Relaxed structures: Ta3PdPt2

In Ta3PdPt2, every Pt atom was replaced by Ni, Ir or Au. Each began in the structure of Ta3PdPt2, and the atoms and the lattice relaxed within its symmetry.

Ta3PdPt2 (P4/mmm), relaxed in SOGGA11 (VASP):
{"group": "P4/mmm", "cell": {"a": 2.823, "c": 12.338}, "sites": [["Pd", "1d", 0.5, 0.5, 0.5], ["Pt", "2h", 0.5, 0.5, 0.1663], ["Ta", "1a", 0, 0, 0], ["Ta", "2g", 0, 0, 0.3323]]}

Ta3PdPt2 (P4/mmm), relaxed in HSE06 (our DFT code):
{"group": "P4/mmm", "cell": {"a": 2.797, "c": 12.305}, "sites": [["Pd", "1d", 0.5, 0.5, 0.5], ["Pt", "2h", 0.5, 0.5, 0.1665], ["Ta", "1a", 0, 0, 0], ["Ta", "2g", 0, 0, 0.333]]}

Ta3PdNi2 (P4/mmm), relaxed in PBEsol (our DFT code):
{"group": "P4/mmm", "cell": {"a": 2.753, "c": 11.47}, "sites": [["Ni", "2h", 0.5, 0.5, 0.1613], ["Pd", "1d", 0.5, 0.5, 0.5], ["Ta", "1a", 0, 0, 0], ["Ta", "2g", 0, 0, 0.3195]]}

Ta3PdNi2 (P4/mmm), relaxed in SOGGA11 (VASP):
{"group": "P4/mmm", "cell": {"a": 2.796, "c": 11.849}, "sites": [["Ni", "2h", 0.5, 0.5, 0.163], ["Pd", "1d", 0.5, 0.5, 0.5], ["Ta", "1a", 0, 0, 0], ["Ta", "2g", 0, 0, 0.3233]]}

Ta3PdNi2 (P4/mmm), relaxed in HSE06 (our DFT code):
{"group": "P4/mmm", "cell": {"a": 2.752, "c": 11.627}, "sites": [["Ni", "2h", 0.5, 0.5, 0.1617], ["Pd", "1d", 0.5, 0.5, 0.5], ["Ta", "1a", 0, 0, 0], ["Ta", "2g", 0, 0, 0.3201]]}

Ta3PdIr2 (P4/mmm), relaxed in PBEsol (our DFT code):
{"group": "P4/mmm", "cell": {"a": 2.827, "c": 11.778}, "sites": [["Ir", "2h", 0.5, 0.5, 0.1662], ["Pd", "1d", 0.5, 0.5, 0.5], ["Ta", "1a", 0, 0, 0], ["Ta", "2g", 0, 0, 0.3274]]}

Ta3PdIr2 (P4/mmm), relaxed in SOGGA11 (VASP):
{"group": "P4/mmm", "cell": {"a": 2.868, "c": 11.879}, "sites": [["Ir", "2h", 0.5, 0.5, 0.1657], ["Pd", "1d", 0.5, 0.5, 0.5], ["Ta", "1a", 0, 0, 0], ["Ta", "2g", 0, 0, 0.3259]]}

Ta3PdIr2 (P4/mmm), relaxed in HSE06 (our DFT code):
{"group": "P4/mmm", "cell": {"a": 2.837, "c": 11.817}, "sites": [["Ir", "2h", 0.5, 0.5, 0.1661], ["Pd", "1d", 0.5, 0.5, 0.5], ["Ta", "1a", 0, 0, 0], ["Ta", "2g", 0, 0, 0.3259]]}

Ta3PdAu2 (P4/mmm), relaxed in PBEsol (our DFT code):
{"group": "P4/mmm", "cell": {"a": 2.827, "c": 12.425}, "sites": [["Au", "2h", 0.5, 0.5, 0.169], ["Pd", "1d", 0.5, 0.5, 0.5], ["Ta", "1a", 0, 0, 0], ["Ta", "2g", 0, 0, 0.339]]}

Ta3PdAu2 (P4/mmm), relaxed in SOGGA11 (VASP):
{"group": "P4/mmm", "cell": {"a": 2.865, "c": 12.532}, "sites": [["Au", "2h", 0.5, 0.5, 0.1683], ["Pd", "1d", 0.5, 0.5, 0.5], ["Ta", "1a", 0, 0, 0], ["Ta", "2g", 0, 0, 0.3378]]}

Ta3PdAu2 (P4/mmm), relaxed in HSE06 (our DFT code):
{"group": "P4/mmm", "cell": {"a": 2.854, "c": 12.422}, "sites": [["Au", "2h", 0.5, 0.5, 0.1688], ["Pd", "1d", 0.5, 0.5, 0.5], ["Ta", "1a", 0, 0, 0], ["Ta", "2g", 0, 0, 0.3388]]}

Ta3PdAu2 (P4/mmm), held on the lattice of Ta3PdPt2, relaxed in r2SCAN (our DFT code):
{"group": "P4/mmm", "cell": {"a": 2.802, "c": 12.299}, "sites": [["Au", "2h", 0.5, 0.5, 0.1689], ["Pd", "1d", 0.5, 0.5, 0.5], ["Ta", "1a", 0, 0, 0], ["Ta", "2g", 0, 0, 0.3388]]}

Ta3PdAu2 (P4/mmm), held on the lattice of Ta3PdPt2, relaxed in PBEsol (our DFT code):
{"group": "P4/mmm", "cell": {"a": 2.789, "c": 12.217}, "sites": [["Au", "2h", 0.5, 0.5, 0.1691], ["Pd", "1d", 0.5, 0.5, 0.5], ["Ta", "1a", 0, 0, 0], ["Ta", "2g", 0, 0, 0.339]]}

Ta3PdAu2 (P4/mmm), held on the lattice of Ta3PdPt2, relaxed in SOGGA11 (VASP):
{"group": "P4/mmm", "cell": {"a": 2.823, "c": 12.343}, "sites": [["Au", "2h", 0.5, 0.5, 0.1685], ["Pd", "1d", 0.5, 0.5, 0.5], ["Ta", "1a", 0, 0, 0], ["Ta", "2g", 0, 0, 0.338]]}

Ta3PdAu2 (P4/mmm), held on the lattice of Ta3PdPt2, relaxed in HSE06 (our DFT code):
{"group": "P4/mmm", "cell": {"a": 2.797, "c": 12.305}, "sites": [["Au", "2h", 0.5, 0.5, 0.169], ["Pd", "1d", 0.5, 0.5, 0.5], ["Ta", "1a", 0, 0, 0], ["Ta", "2g", 0, 0, 0.3388]]}
